Relaxed structures from a DFT study of As on Si's site in Si2ON2 (Cmc21)

They can include metastable forms and reference structures, such as a clean host or a free molecule. Learned potentials proposed many of the starting structures, and made any amorphous part.

A periodic cell (AsN64O32Si63, charge -3), relaxed in r2SCAN:
160
Lattice="-8.8846 0 9.712 8.8846 0 9.712 -8.8846 11.0019 0" pbc="T T T"
N -6.382 7.609 0.739
O -0.443 0.703 1.646
Si -2.846 1.883 2.409
Si -1.545 4.646 2.419
Si -6.009 7.485 2.412
Si -10.258 10.342 2.353
Si -7.366 10.253 2.399
O -4.44 7.096 2.662
O -8.826 9.706 2.931
N -6.329 9.002 3.138
N 2.024 0.721 3.168
N -2.454 3.403 3.182
N -6.924 6.224 3.178
N -2.199 0.589 3.311
Si 1.569 0.853 4.805
Si -2.838 3.552 4.85
Si -1.555 6.311 4.845
Si -11.698 9.09 4.799
Si -6.018 9.114 4.82
Si -1.616 0.799 4.869
Si -5.987 3.583 4.86
Si -7.298 6.339 4.853
O -0.022 1.139 5.028
O -4.409 3.913 5.078
O -8.873 6.629 5.109
O -4.438 9.389 5.11
N -6.356 2.08 5.604
N -2.485 2.069 5.648
N 2.462 2.089 5.629
N -6.903 4.834 5.616
N -1.909 4.798 5.601
N -2.497 7.543 5.59
N -6.399 7.601 5.594
N -6.936 10.349 5.602
N -10.82 10.304 5.66
Si -6.043 1.909 7.32
Si -2.88 1.912 7.304
Si 2.869 1.934 7.283
Si -1.548 4.649 7.276
Si -7.276 4.66 7.3
Si 1.599 4.695 7.283
Si -11.745 7.421 7.274
Si -6.025 7.432 7.267
Si -2.874 7.39 7.266
Si -10.465 10.163 7.315
Si -7.317 10.193 7.267
Si -1.59 10.154 7.293
O -4.451 1.591 7.522
O 4.439 1.61 7.517
O -8.864 4.353 7.516
O 0.031 4.357 7.521
O -4.455 7.075 7.487
O -8.883 9.86 7.557
N -7.049 0.676 7.901
N 1.924 0.702 8.041
N -2.422 3.393 8.05
N 2.516 3.453 8.041
N -10.831 6.172 8.041
N -6.947 6.194 8.034
N -1.939 6.153 8.026
N 1.958 6.205 8.035
N -6.399 8.942 8.023
N -2.529 8.89 8.012
N -1.971 0.663 8.072
N -6.355 3.436 8.062
N -11.386 8.917 8.063
As -7.914 0.998 9.628
Si -1.629 0.84 9.743
Si 1.537 0.842 9.71
Si 6.048 3.506 9.716
Si -5.827 3.604 9.741
Si -2.847 3.625 9.709
Si 2.886 3.591 9.712
O -4.321 4.288 9.719
Si -10.465 6.31 9.714
Si -7.305 6.301 9.716
Si -1.555 6.308 9.707
Si 1.593 6.362 9.709
Si -2.897 9.017 9.696
Si -11.803 9.08 9.725
Si -6.041 9.075 9.699
Si -14.981 9.168 9.698
Si 7.536 0.687 9.83
O 0.015 6.664 9.939
O -4.473 9.358 9.93
O -0.041 1.148 9.971
O 4.466 3.866 9.953
O -8.887 6.626 9.956
O -13.373 9.427 9.95
N 6.438 2.016 10.442
N -2.537 7.497 10.44
N -1.974 10.184 10.438
N -16.005 10.325 10.414
N -2.561 2.088 10.5
N 2.443 2.098 10.461
N -5.677 2.194 10.546
N -10.827 4.796 10.463
N -6.891 4.809 10.466
N -1.829 4.783 10.469
N 1.98 4.852 10.467
N -11.396 7.562 10.465
N -6.41 7.572 10.461
N -10.86 10.316 10.485
N -6.952 10.332 10.455
Si -5.841 1.951 12.142
Si 2.856 1.952 12.126
Si -7.26 4.654 12.134
Si 1.607 4.712 12.143
Si -11.751 7.41 12.141
Si -5.983 7.423 12.123
Si -2.821 7.468 12.14
Si -10.443 10.168 12.147
Si -7.297 10.181 12.137
Si -2.861 1.925 12.2
Si -1.532 4.68 12.152
O 4.427 1.678 12.298
O -8.85 4.374 12.374
O 0.043 4.372 12.408
O -4.412 7.119 12.379
O -8.867 9.817 12.363
O -4.343 1.572 12.75
N -1.864 0.686 12.889
N 1.944 0.699 12.883
N -6.356 3.446 12.933
N -2.451 3.443 12.918
N 2.51 3.46 12.896
N -10.82 6.165 12.885
N -6.914 6.189 12.886
N -1.926 6.185 12.894
N -11.371 8.92 12.895
N -6.355 8.94 12.866
N -2.41 8.949 12.869
Si -5.974 9.08 14.538
Si -1.55 0.815 14.581
Si 1.601 0.833 14.575
Si -6 3.581 14.582
Si -2.853 3.561 14.589
Si -7.286 6.335 14.553
Si -1.564 6.325 14.567
Si -11.752 9.069 14.569
O 0.024 1.139 14.823
O -8.867 6.65 14.792
O -4.403 9.385 14.784
O -4.423 3.89 14.856
N -2.469 2.055 15.341
N -6.91 4.843 15.332
N -1.935 4.816 15.332
N -6.367 7.578 15.307
N -2.478 7.572 15.321
N -10.832 10.306 15.312
N -6.924 10.299 15.266
Si -7.351 10.166 16.941
Si -2.84 1.87 17.028
Si -1.56 4.656 17.001
Si -6.007 7.452 16.988
O -8.907 9.728 17.122
O -4.436 7.102 17.227
N -2.477 3.41 17.748
N -6.389 8.956 17.722
N -1.957 0.629 17.77

A periodic cell (AsN64O32Si63, charge -2, atomic moments summing to 0.6 μB), relaxed in r2SCAN:
160
Lattice="-8.8846 0 9.712 8.8846 0 9.712 -8.8846 11.0019 0" pbc="T T T"
Si -2.866 3.551 0.014
N -6.395 7.6 0.74
O -0.436 0.735 1.564
Si -2.873 1.92 2.436
Si -1.568 4.674 2.428
Si -6.018 7.468 2.414
Si -7.368 10.222 2.416
Si -10.294 10.345 2.364
O -4.45 7.101 2.669
O -8.85 9.718 2.894
N -6.349 8.983 3.149
N 1.987 0.695 3.192
N -2.486 3.44 3.194
N -6.94 6.213 3.174
N -2.159 0.635 3.306
Si 1.559 0.838 4.838
Si -7.311 6.34 4.849
Si -11.714 9.107 4.808
Si -6.025 9.104 4.832
Si -1.615 0.825 4.883
Si -6.005 3.586 4.852
Si -2.859 3.582 4.864
Si -1.564 6.337 4.853
O -0.022 1.151 5.066
O -4.433 3.927 5.093
O -8.882 6.65 5.107
O -4.45 9.408 5.117
N -6.359 2.073 5.591
N 2.485 2.072 5.626
N -6.933 4.828 5.607
N -1.933 4.83 5.613
N -6.392 7.587 5.595
N -2.498 7.571 5.606
N -6.956 10.329 5.612
N -2.489 2.097 5.652
N -10.836 10.326 5.66
Si -6.023 1.912 7.289
Si -2.871 1.939 7.31
Si 2.882 1.923 7.289
Si -7.304 4.666 7.285
Si -1.562 4.675 7.285
Si 1.585 4.681 7.281
Si -11.753 7.44 7.279
Si -6.028 7.428 7.27
Si -2.878 7.421 7.277
Si -10.475 10.181 7.317
Si -7.329 10.185 7.28
Si -1.577 10.18 7.319
O -4.441 1.625 7.536
O 4.455 1.597 7.539
O -8.886 4.361 7.521
O 0.013 4.357 7.525
O -4.455 7.092 7.506
O -8.898 9.867 7.564
N -6.954 0.643 7.912
N 1.932 0.693 8.044
N -6.394 3.425 8.046
N 2.51 3.441 8.037
N -10.835 6.195 8.045
N -6.949 6.185 8.032
N -1.947 6.181 8.036
N 1.949 6.192 8.03
N -6.417 8.93 8.028
N -2.531 8.925 8.03
N -1.965 0.688 8.071
N -2.462 3.434 8.059
N -11.404 8.94 8.065
As -7.829 0.915 9.596
Si -1.612 0.843 9.741
Si 1.542 0.838 9.713
Si -5.954 3.571 9.73
Si -2.863 3.609 9.721
Si 2.869 3.593 9.71
Si -10.477 6.337 9.72
Si -7.325 6.314 9.709
Si -1.577 6.326 9.714
Si 1.573 6.355 9.703
Si -2.924 9.036 9.707
Si -14.966 9.143 9.695
Si -11.802 9.098 9.73
Si -6.062 9.073 9.702
Si 7.452 0.737 9.874
O -4.402 4.081 9.866
O -0.003 6.67 9.939
O -4.496 9.369 9.933
O -0.032 1.161 9.975
O 4.441 3.905 9.962
O -8.899 6.654 9.954
O -13.376 9.437 9.961
N -15.979 10.321 10.425
N -6.109 2.1 10.499
N -2.542 2.088 10.498
N 2.459 2.09 10.459
N 6.391 2.055 10.463
N -10.84 4.824 10.471
N -6.939 4.813 10.458
N -1.895 4.81 10.476
N 1.947 4.844 10.461
N -2.542 7.525 10.453
N -11.403 7.585 10.475
N -6.412 7.564 10.459
N -2.024 10.221 10.454
N -10.864 10.332 10.493
N -6.974 10.325 10.459
Si -5.953 1.931 12.142
Si 2.844 1.948 12.128
Si -7.294 4.662 12.134
Si 1.579 4.704 12.136
Si -5.998 7.422 12.123
Si -7.318 10.18 12.139
Si -2.863 1.937 12.187
Si -1.561 4.693 12.155
Si -11.763 7.432 12.151
Si -2.841 7.483 12.15
Si -10.462 10.183 12.159
O 4.413 1.671 12.344
O -8.877 4.374 12.384
O 0.013 4.373 12.398
O -4.426 7.128 12.387
O -8.889 9.839 12.385
O -4.399 1.609 12.567
N -1.909 0.695 12.914
N 1.93 0.697 12.882
N -6.379 3.442 12.921
N -2.473 3.451 12.923
N 2.489 3.457 12.892
N -10.829 6.191 12.894
N -6.923 6.183 12.886
N -1.94 6.2 12.899
N -11.389 8.942 12.911
N -6.378 8.935 12.866
N -2.429 8.975 12.871
Si -5.985 9.074 14.534
Si -1.561 0.833 14.597
Si 1.588 0.828 14.567
Si -6.011 3.575 14.58
Si -2.861 3.578 14.597
Si -7.298 6.331 14.555
Si -1.574 6.347 14.571
Si -11.761 9.094 14.587
O 0.016 1.149 14.831
O -4.436 3.896 14.842
O -8.873 6.66 14.8
O -4.419 9.399 14.781
N -6.93 4.83 15.326
N -1.949 4.838 15.335
N -6.368 7.569 15.305
N -2.483 7.594 15.326
N -10.846 10.334 15.346
N -6.94 10.293 15.262
N -2.474 2.077 15.36
Si -7.326 10.149 16.935
Si -2.833 1.9 17.048
Si -1.578 4.682 17.006
Si -6.008 7.432 16.984
O -4.439 7.096 17.229
O -8.893 9.766 17.157
N -6.39 8.934 17.724
N -1.897 0.68 17.811
N -2.494 3.44 17.763

A periodic cell (AsN64O32Si63, atomic moments summing to 0.7 μB), relaxed in r2SCAN:
160
Lattice="-8.8846 0 9.712 8.8846 0 9.712 -8.8846 11.0019 0" pbc="T T T"
N -6.389 7.562 0.743
Si -1.584 4.675 2.434
Si -6.026 7.421 2.419
Si -7.354 10.167 2.429
Si -2.935 1.939 2.464
O -4.453 7.108 2.682
O -8.922 9.852 2.706
N -1.999 0.688 3.199
N 1.945 0.663 3.179
N -2.52 3.448 3.194
N -6.954 6.18 3.174
N -6.407 8.93 3.171
Si -6.015 3.572 4.83
Si -6.019 9.068 4.846
Si -1.58 0.835 4.856
Si 1.57 0.81 4.85
Si -2.872 3.598 4.867
Si -7.318 6.317 4.851
Si -1.572 6.344 4.859
Si -11.763 9.083 4.87
O -0.001 1.14 5.086
O -4.449 3.917 5.1
O -8.887 6.649 5.108
O -4.45 9.408 5.103
N -6.346 2.044 5.56
N 2.507 2.043 5.605
N -2.465 2.097 5.618
N -6.956 4.797 5.597
N -1.95 4.84 5.619
N -6.377 7.551 5.599
N -2.489 7.588 5.62
N -10.846 10.333 5.621
N -6.955 10.299 5.604
Si -5.944 1.911 7.223
Si 2.878 1.898 7.28
Si -2.808 1.951 7.29
Si -7.325 4.643 7.27
Si -1.562 4.696 7.289
Si 1.576 4.651 7.27
Si -11.752 7.428 7.296
Si -6.016 7.403 7.276
Si -2.863 7.441 7.291
Si -10.465 10.176 7.291
Si -7.323 10.156 7.278
Si -1.555 10.203 7.328
O 4.453 1.574 7.536
O -4.378 1.673 7.514
O -8.899 4.332 7.532
O 0.004 4.351 7.52
O -4.437 7.108 7.53
O -8.895 9.834 7.526
N -6.722 0.571 7.91
N -1.921 0.689 8.048
N 1.942 0.663 8.033
N -6.411 3.383 8.02
N 2.491 3.408 8.028
N -6.94 6.152 8.026
N -1.94 6.2 8.047
N 1.948 6.154 8.03
N -11.401 8.943 8.05
N -6.405 8.909 8.027
N -2.456 3.45 8.057
N -10.825 6.19 8.052
N -2.49 8.949 8.057
As -7.502 0.887 9.635
Si -1.57 0.831 9.725
Si 1.573 0.813 9.707
Si -6.009 3.562 9.687
Si -2.859 3.583 9.719
Si 2.838 3.579 9.704
Si 5.947 3.609 9.729
Si -10.472 6.335 9.727
Si -7.324 6.302 9.699
Si -1.577 6.336 9.723
Si 1.561 6.323 9.698
Si -14.923 9.072 9.685
Si -11.781 9.093 9.72
Si -6.039 9.054 9.7
Si -2.897 9.069 9.725
Si 7.207 0.863 9.823
O -4.441 3.9 9.926
O 4.386 3.994 9.948
O -4.471 9.381 9.944
O 0.004 1.146 9.969
O -8.893 6.636 9.963
O -0.005 6.673 9.951
O -13.358 9.427 9.95
N -6.951 4.789 10.448
O -9.12 1.269 10.499
N -6.347 2.052 10.467
N -2.491 2.076 10.483
N 2.507 2.057 10.456
N 6.188 2.079 10.481
N -10.854 4.824 10.478
N -1.952 4.829 10.483
N 1.889 4.806 10.453
N -6.395 7.539 10.45
N -11.396 7.585 10.478
N -2.509 7.566 10.477
N -15.894 10.292 10.452
N -10.85 10.329 10.481
N -6.959 10.298 10.454
N -2.013 10.316 10.494
Si -6.009 1.897 12.147
Si 2.837 1.917 12.139
Si -7.321 4.644 12.125
Si 1.546 4.675 12.131
Si -6.021 7.396 12.121
Si -7.327 10.152 12.127
Si -2.865 1.923 12.156
Si -1.588 4.678 12.156
Si -11.764 7.435 12.154
Si -2.881 7.423 12.151
Si -10.464 10.177 12.152
Si -1.609 10.183 12.158
O -4.435 1.582 12.397
O -8.896 4.34 12.38
O -0.019 4.347 12.401
O -4.451 7.073 12.379
O -8.897 9.821 12.379
O 4.392 1.598 12.468
N -1.933 0.687 12.916
N 1.906 0.67 12.871
N -6.388 3.41 12.889
N -2.509 3.435 12.912
N 2.478 3.436 12.875
N -10.832 6.192 12.899
N -6.948 6.155 12.876
N -1.952 6.188 12.91
N -11.395 8.945 12.914
N -6.386 8.91 12.864
N -2.522 8.931 12.91
Si -7.313 6.304 14.55
Si -6.014 9.04 14.534
Si -1.561 0.839 14.591
Si 1.574 0.804 14.551
Si -6.017 3.556 14.562
Si -2.872 3.578 14.588
Si -1.578 6.333 14.581
Si -11.754 9.1 14.591
O 0.014 1.16 14.837
O -4.448 3.888 14.822
O -8.88 6.653 14.807
O -4.455 9.395 14.817
N -6.95 4.795 15.308
N -1.958 4.827 15.34
N -6.368 7.53 15.3
N -2.493 7.578 15.338
N -6.978 10.261 15.255
N -2.483 2.077 15.355
N -10.831 10.342 15.363
Si -7.278 10.12 16.935
Si -2.858 1.93 17.031
Si -1.586 4.677 17.013
Si -6.005 7.38 16.977
O -4.434 7.071 17.239
O -8.858 9.9 17.265
N -6.399 8.876 17.728
N -1.899 0.718 17.821
N -2.529 3.452 17.775

A periodic cell (AsN64O32Si63, charge -4, atomic moments summing to 0.5 μB), relaxed in r2SCAN:
160
Lattice="-8.8846 0 9.712 8.8846 0 9.712 -8.8846 11.0019 0" pbc="T T T"
N -6.325 7.543 0.741
O -1.016 1.139 1.8
Si -2.683 1.807 2.341
Si -1.548 4.63 2.409
Si -6.029 7.484 2.428
Si -7.349 10.247 2.362
Si -10.4 10.382 2.41
O -4.457 7.125 2.721
O -8.887 9.923 2.852
N 1.978 0.732 3.169
N -2.353 3.339 3.183
N -6.951 6.223 3.182
N -6.407 8.972 3.195
N -2.434 0.462 3.456
Si 1.505 0.858 4.796
Si -2.831 3.516 4.821
Si -5.979 3.62 4.845
Si -11.722 9.095 4.815
Si -6.049 9.124 4.845
Si -1.69 0.759 4.913
Si -1.585 6.295 4.85
Si -7.316 6.363 4.855
Si -2.883 9.063 4.862
O -0.091 1.131 5.011
O -4.394 3.937 5.022
O -8.897 6.647 5.101
O -4.456 9.394 5.11
N -6.359 2.133 5.607
N 2.384 2.11 5.622
N -1.931 4.782 5.606
N -6.894 4.871 5.615
N -2.524 7.533 5.602
N -6.427 7.619 5.624
N -6.966 10.369 5.622
N -2.523 2.058 5.685
N -10.818 10.26 5.715
Si -2.928 1.899 7.331
Si -6.078 1.97 7.326
Si 2.81 1.963 7.273
Si -1.588 4.641 7.281
Si -7.279 4.709 7.295
Si 1.564 4.724 7.284
Si -11.771 7.422 7.285
Si -2.894 7.391 7.28
Si -6.04 7.462 7.286
Si -7.327 10.217 7.292
Si -1.621 10.167 7.298
Si -10.467 10.149 7.357
O 4.382 1.654 7.466
O -8.87 4.399 7.475
O -0.004 4.377 7.524
O -4.475 7.083 7.504
O -4.502 1.561 7.557
O -8.882 9.866 7.614
N -7.226 0.848 7.903
N 6.816 0.617 8.033
N -6.291 3.529 8.032
N 2.451 3.467 8.041
N -1.969 6.147 8.039
N -10.854 6.171 8.044
N -6.976 6.241 8.047
N 1.927 6.23 8.04
N -2.531 8.885 8.024
N -6.384 8.98 8.041
N -1.993 0.659 8.095
N 1.901 0.726 8.057
N -2.466 3.391 8.066
N -11.374 8.897 8.091
As -8.276 1.623 9.38
Si 1.547 0.875 9.733
Si -5.864 3.626 9.743
Si -2.852 3.621 9.729
Si 2.833 3.631 9.708
Si 5.924 3.567 9.668
Si -10.484 6.296 9.72
Si -7.319 6.342 9.729
Si -1.568 6.319 9.711
Si 1.572 6.372 9.722
Si -2.875 9.048 9.71
Si -11.793 9.062 9.747
Si -6.03 9.112 9.719
Si -1.623 0.835 9.759
Si 7.36 0.841 9.805
O -4.331 4.254 9.819
Si -14.975 9.16 9.757
O 4.38 4.079 9.883
O -0.007 6.716 9.928
O -0.039 1.17 9.992
O -8.908 6.631 9.967
O -13.347 9.401 9.966
O -4.457 9.378 9.954
N 6.099 2.031 10.293
N -2.542 7.514 10.447
N -1.955 10.245 10.436
N -2.565 2.082 10.506
N 2.477 2.12 10.468
N -5.851 2.183 10.502
N -10.855 4.779 10.456
N -1.823 4.787 10.473
N 1.868 4.838 10.468
N -6.874 4.865 10.472
N -11.402 7.543 10.488
N -6.431 7.618 10.482
N -15.948 10.244 10.471
N -10.839 10.306 10.496
N -6.939 10.368 10.48
Si -5.918 1.944 12.109
Si 2.937 1.976 12.138
Si -7.255 4.69 12.13
Si -6.002 7.461 12.147
Si -2.838 7.458 12.142
Si -2.892 1.918 12.198
Si -1.557 4.67 12.164
Si 1.566 4.708 12.154
Si -11.768 7.399 12.158
Si -10.442 10.168 12.161
Si -7.283 10.224 12.164
O 4.497 1.771 12.326
O -8.842 4.428 12.341
O -4.431 7.135 12.374
O -8.859 9.865 12.39
O 0.008 4.362 12.465
O -4.395 1.576 12.674
N -1.902 0.682 12.898
N 1.986 0.73 12.907
N -2.491 3.44 12.911
N -6.371 3.463 12.92
N 2.501 3.481 12.892
N -10.854 6.139 12.894
N -6.921 6.22 12.903
N -1.958 6.171 12.896
N -11.362 8.912 12.906
N -2.413 8.918 12.885
N -6.368 8.972 12.908
Si -1.56 0.817 14.584
Si 1.607 0.871 14.597
Si -6.041 3.591 14.575
Si -2.884 3.564 14.585
Si -1.59 6.333 14.566
Si -7.309 6.364 14.566
Si -6.004 9.124 14.592
O 0.014 1.159 14.797
O -8.898 6.655 14.792
O -4.422 9.391 14.813
O -4.458 3.882 14.855
N -2.496 2.056 15.325
N -1.954 4.818 15.315
N -6.935 4.865 15.333
N -6.411 7.613 15.334
N -2.512 7.564 15.328
N -10.832 10.297 15.307
N -6.923 10.36 15.347
Si -2.896 1.892 17.009
Si -1.577 4.665 16.986
Si -6.04 7.502 17.016
Si -7.384 10.253 17.046
O -4.467 7.13 17.235
O -8.936 9.783 17.187
N -2.535 3.445 17.705
N -6.394 9.008 17.756

A periodic cell (AsN32O16Si31, charge -1), relaxed in r2SCAN:
80
Lattice="8.8846 -5.5009 0 -8.8846 -5.5009 0 0 -5.5009 -9.712" pbc="T T T"
Si -2.84 -12.957 -9.71
Si -1.541 -10.212 -9.708
Si -2.866 -7.502 -9.7
Si 2.885 -7.347 -9.679
Si 7.209 -10.283 -9.643
O -4.382 -12.594 -9.513
O 4.469 -12.617 -9.459
O 0.018 -9.825 -9.479
O -0.108 -15.698 -9.201
N 2.385 -14.303 -9.003
N -1.882 -11.732 -8.958
N 1.966 -11.62 -8.969
N -2.5 -9.003 -8.953
N 2.581 -8.939 -8.975
N -2.53 -14.476 -8.939
N 6.848 -11.768 -8.897
N -6.884 -11.713 -8.943
Si -6.103 -9.085 -7.359
Si 1.568 -6.306 -7.383
Si -1.556 -11.854 -7.278
Si 1.601 -11.794 -7.292
Si -2.917 -9.124 -7.286
Si 6.013 -9.108 -7.258
Si 2.877 -9.034 -7.288
Si -1.566 -6.389 -7.254
O -4.507 -9.402 -7.144
O 0.024 -12.122 -7.039
O 4.444 -9.383 -6.982
O -0.003 -6.686 -7.002
N -2.445 -13.109 -6.512
N 2.498 -13.053 -6.541
N -1.996 -10.364 -6.513
N 6.919 -10.369 -6.513
N -6.993 -10.293 -6.548
N 1.96 -10.293 -6.531
N -2.505 -7.634 -6.507
N 2.492 -7.543 -6.53
Si -1.564 -10.197 -4.852
Si 1.595 -10.147 -4.854
Si -6.028 -7.401 -4.862
Si 2.892 -7.387 -4.895
Si -1.568 -4.707 -4.854
Si 1.577 -4.651 -4.882
Si -2.873 -7.461 -4.842
Si 6.04 -7.443 -4.846
O 0.005 -9.84 -4.639
O -4.439 -7.119 -4.606
O 4.476 -7.082 -4.628
O -0.005 -4.367 -4.591
N -1.916 -11.708 -4.081
N 1.968 -11.645 -4.077
N -2.485 -8.967 -4.08
N 6.395 -8.961 -4.096
N -6.403 -8.903 -4.106
N 2.533 -8.891 -4.135
N -1.941 -6.217 -4.094
N 1.998 -6.139 -4.116
Si 2.904 -9.04 -2.471
Si 1.627 -6.263 -2.456
Si -2.853 -9.108 -2.409
Si -1.534 -6.359 -2.432
Si 7.334 -6.366 -2.406
Si -7.3 -6.257 -2.367
Si -2.853 -3.619 -2.426
Si 2.879 -3.508 -2.433
O 0.017 -12.166 -2.17
O -4.434 -9.387 -2.194
O 4.454 -9.433 -2.192
O 0.055 -6.617 -2.229
N 1.833 -10.168 -1.763
N -2.414 -7.618 -1.661
N 6.408 -7.617 -1.66
N -6.336 -7.504 -1.678
N 2.583 -7.497 -1.707
N -1.933 -4.86 -1.668
N 1.958 -4.761 -1.685
N -1.958 -10.368 -1.631
As 0.916 -9.144 -0.435
Si 2.906 -7.337 -0.006
Si 1.608 -4.611 -0.007

A periodic cell (AsN32O16Si31, charge -2, atomic moments summing to 0.6 μB), relaxed in r2SCAN:
80
Lattice="8.8846 -5.5009 0 -8.8846 -5.5009 0 0 -5.5009 -9.712" pbc="T T T"
Si -2.99 -12.882 -9.69
Si -1.526 -10.189 -9.686
Si -2.846 -7.435 -9.686
O 4.456 -12.66 -9.517
O -4.529 -12.432 -9.53
Si 7.203 -10.097 -9.5
O 0.056 -9.899 -9.46
N 2.498 -14.474 -9.041
N 1.966 -11.737 -9.022
N 2.597 -9.002 -9.019
N 1.749 -6.339 -9.011
N -1.966 -11.692 -8.937
N 6.854 -11.679 -8.889
N -2.436 -8.939 -8.932
N 6.043 -8.923 -8.946
O -0.422 -15.118 -8.617
Si -6.032 -9.155 -7.395
Si 1.496 -6.343 -7.39
Si 1.6 -11.877 -7.346
Si -1.554 -11.84 -7.275
Si -2.861 -9.092 -7.269
Si 2.837 -9.076 -7.322
Si 5.928 -9.052 -7.233
Si -1.605 -6.303 -7.24
O 0.019 -12.158 -7.07
O -4.436 -9.435 -7.099
O 4.378 -9.343 -6.881
O -0.057 -6.618 -6.917
N 2.52 -13.129 -6.603
N -6.92 -10.368 -6.584
N 1.944 -10.361 -6.597
N 2.432 -7.583 -6.58
N -2.463 -13.063 -6.494
N -1.929 -10.328 -6.498
N 6.798 -10.334 -6.467
N -2.498 -7.594 -6.494
Si 1.638 -10.219 -4.905
Si -6.002 -7.499 -4.931
Si 2.891 -7.438 -4.945
Si -1.578 -4.665 -4.852
Si 1.588 -4.726 -4.929
Si -1.518 -10.157 -4.831
Si -2.848 -7.431 -4.825
Si 6.052 -7.38 -4.821
O 4.464 -7.069 -4.666
O 0.013 -4.388 -4.673
O 0.065 -9.863 -4.63
O -4.434 -7.176 -4.618
N 1.958 -11.763 -4.209
N -6.361 -9 -4.155
N 2.612 -8.968 -4.218
N 1.95 -6.226 -4.157
N 6.49 -8.872 -4.071
N -1.97 -6.157 -4.064
N -1.942 -11.628 -4.03
N -2.4 -8.907 -4.043
Si 2.997 -9.101 -2.54
Si 1.611 -6.37 -2.484
Si -7.205 -6.335 -2.494
Si 2.906 -3.617 -2.474
Si -2.814 -9.075 -2.371
Si -1.552 -6.331 -2.404
Si 7.397 -6.267 -2.353
Si -2.745 -3.531 -2.407
O 0.082 -12.108 -2.249
O -4.393 -9.451 -2.24
O 4.575 -9.323 -2.228
O 0.027 -6.672 -2.227
N 2.178 -10.374 -1.892
N 2.598 -7.577 -1.781
N -6.365 -7.631 -1.733
N 1.976 -4.861 -1.723
N -1.872 -4.808 -1.652
N -2.507 -7.543 -1.634
N 6.504 -7.544 -1.622
N -1.872 -10.273 -1.546
As 1.01 -9.671 -0.385
Si 2.882 -7.491 -0.074
Si 1.637 -4.713 -0.041
Si 2.784 -1.89 -0.025

A periodic cell (AsN32O16Si31, charge -4, atomic moments summing to 0.6 μB), relaxed in r2SCAN:
80
Lattice="8.8846 -5.5009 0 -8.8846 -5.5009 0 0 -5.5009 -9.712" pbc="T T T"
Si 3.022 -12.911 -9.707
O 4.537 -12.269 -9.677
Si -1.627 -10.216 -9.697
Si 2.787 -7.363 -9.698
Si 7.486 -10.236 -9.605
O -4.475 -12.603 -9.541
O -0.033 -9.913 -9.477
N -1.969 -11.746 -8.962
N 1.975 -11.698 -8.98
N -2.578 -8.983 -8.964
N 2.501 -8.963 -8.995
N 6.28 -9.008 -8.998
N -1.844 -6.328 -9.02
N 1.842 -6.264 -8.963
N -5.77 -8.838 -8.925
O 8.325 -10.122 -8.047
Si 1.581 -6.258 -7.352
Si -1.326 -6.083 -7.386
Si -1.545 -11.873 -7.301
Si 1.62 -11.849 -7.309
Si -5.839 -9.06 -7.32
Si 5.999 -9.133 -7.304
Si 2.838 -9.033 -7.316
Si -2.802 -9.036 -7.244
O 0.036 -12.177 -7.081
O 4.402 -9.326 -7.052
O 0.088 -6.681 -6.774
O -4.319 -9.388 -6.745
N -1.874 -10.35 -6.558
N 1.942 -10.311 -6.553
N -2.35 -7.548 -6.56
N 2.516 -7.535 -6.551
N -2.449 -13.121 -6.534
N 2.536 -13.056 -6.522
N -6.823 -10.285 -6.547
N 6.63 -10.437 -6.393
Si -1.553 -10.202 -4.873
Si 1.606 -10.165 -4.868
Si 6.034 -7.463 -4.872
Si -5.99 -7.417 -4.867
Si -2.811 -7.441 -4.926
Si 2.879 -7.396 -4.904
Si -1.629 -4.728 -4.857
Si 1.576 -4.655 -4.926
O -0.03 -4.381 -4.726
O 0.021 -9.88 -4.62
O -4.401 -7.14 -4.63
O 4.466 -7.1 -4.643
N -1.945 -11.715 -4.132
N 1.987 -11.669 -4.115
N -2.466 -8.958 -4.116
N 6.387 -8.959 -4.08
N -6.448 -8.902 -4.104
N 2.518 -8.896 -4.148
N -1.936 -6.223 -4.061
N 1.975 -6.147 -4.118
Si -2.869 -9.14 -2.436
Si 2.82 -9.057 -2.442
Si -1.564 -6.381 -2.41
Si 7.264 -6.361 -2.431
Si -7.369 -6.275 -2.432
Si 1.618 -6.308 -2.442
Si -2.909 -3.637 -2.428
Si 2.828 -3.519 -2.437
O -0.042 -12.23 -2.289
O -4.479 -9.342 -2.257
O 4.394 -9.481 -2.236
O 0.033 -6.624 -2.206
N 1.701 -10.192 -1.875
N -2.062 -10.415 -1.678
N 6.39 -7.657 -1.698
N -2.472 -7.629 -1.675
N -6.421 -7.518 -1.692
N 2.588 -7.512 -1.711
N -1.986 -4.878 -1.66
N 1.925 -4.786 -1.685
As 0.711 -9.47 -0.324
Si -2.916 -7.503 -0.01
Si 1.569 -4.692 -0.001
Si -2.868 -1.928 -0.022
